NaLiPb2Cl6 (R3)

This crystal was derived from NaLiSn2Cl6 (R3) by replacing Sn by Pb.

Method
PBEsol: plane-wave DFT (VASP), gave the structure
HSE06: hybrid DFT (VASP), at the PBEsol geometry
MACE-MPA-0: machine-learned potential, relaxed for itself
r2SCAN: meta-GGA DFT (GPAW), relaxed for itself

Computing times, on virtual CPUs of a shared AMD EPYC server
Method | k-points | One run
PBEsol (VASP) | 4×4×4 | not given
r2SCAN (GPAW) | 4×4×4 | 5.7 min on 8 CPUs
DD-RSH-CAM (VASP) | 3×3×3 | not given
HSE06 (VASP) | 3×3×3 | not given
MACE-MPA-0 | n/a | under 1 s on 1 CPU
One run is the wall time to compute the 10-atom cell from scratch, at fixed geometry with those k-points, plus any analysis of its bands, orbitals and charges, which differs between methods. One run of DD-RSH-CAM (VASP) leaves out the run for its permittivity. Semilocal runs correct the energies, forces and stresses of HSE06 (VASP) for a coarse k-mesh, and a single run's time leaves them out.

Spin-orbit coupling is left out of the properties listed below, though the crystal holds Pb. The HSE06 k-mesh is coarse, which can put its gap about 0.05 eV off.

Structure
The crystal is trigonal, R3 (No. 146, hexagonal axes), with a = 7.021 Å, c = 18.350 Å. Its sites are Li 3a (0, 0, 0.5023); Na 3a (0, 0, 0.9990); Cl 9b (0.0498, 0.3292, 0.0989), 9b (0.0320, 0.6352, 0.2613); Pb 3a (0, 0, 0.2006), 3a (0, 0, 0.7033). Na has 6 Cl at 2.71 to 2.83 Å; Li has 6 Cl at 2.55 to 2.63 Å; Pb has 6 Cl at 2.84 to 2.94 Å.

Properties
Property | PBEsol | HSE06 | MACE-MPA-0 | r2SCAN
Band gap (eV) | 3.76 | 4.80 | n/a | 4.31
Formation energy (eV/atom) | −1.433 | n/a | −1.529 | n/a
Volume per atom (Å³) | 26.12 | n/a | 27.77 | 26.56
Mean static permittivity | 14.6 | n/a | n/a | n/a
Bulk modulus (GPa) | 21 | n/a | 18 | 22
Harmonic-mean electron mass (m_e) | 1.336 | 1.310 | n/a | n/a

In PBEsol the gap is indirect; the valence edge is mainly Cl p and Pb s; the conduction edge is mainly Pb p.

Stability
At 0 K, PBEsol finds no imaginary vibration at the zone centre.